Computed properties of ScTaSb2Cl2 (P2/m)

ScTaSb2Cl2 was derived from ScTaAs2Cl2 (P2/m; itself made from NbSe2 by substitution) by replacing As by Sb.

Structure relaxed by PBE+D3(BJ) in a DFT program.

Computing times, on virtual CPUs of a shared Intel Xeon (Granite Rapids) server
Method | k-points | One run
PBE+D3(BJ) | 6×11×6 | 2.1 min on 1 CPU
One run is the wall time to compute the 6-atom cell from scratch, at fixed geometry with those k-points, plus any analysis of its bands, orbitals and charges, which differs between methods.

A machine-learned potential finds that this structure, once disturbed, distorts and gains at least 22 meV per atom. The density of states is a broadened average over interpolated bands, and can be 20% or more from the value at the Fermi level itself.

Formation energy (eV/atom): PBE+D3(BJ) gives −0.681
Volume per atom (Å³): PBE+D3(BJ) gives 22.98
Density of states at E_F (states/eV per atom): PBE+D3(BJ) gives 0.49

It has no band gap in PBE+D3(BJ), and the states at the Fermi level are mainly Sc d and Ta d.

The crystal is monoclinic (P2/m). Its primitive cell in JSON:
{"lattice_angstrom": [[6.4906, 0.0, 0.3017], [0.0, 3.1396, 0.0], [0.2916, 0.0, 6.7803]], "species": ["Cl", "Cl", "Sc", "Sb", "Sb", "Ta"], "fractional": [[0.3358, 0.0, 0.7702], [0.6642, 0.0, 0.2298], [0.0, 0.0, 0.0], [0.1729, 0.5, 0.3084], [0.8271, 0.5, 0.6916], [0.5, 0.5, 0.0]]}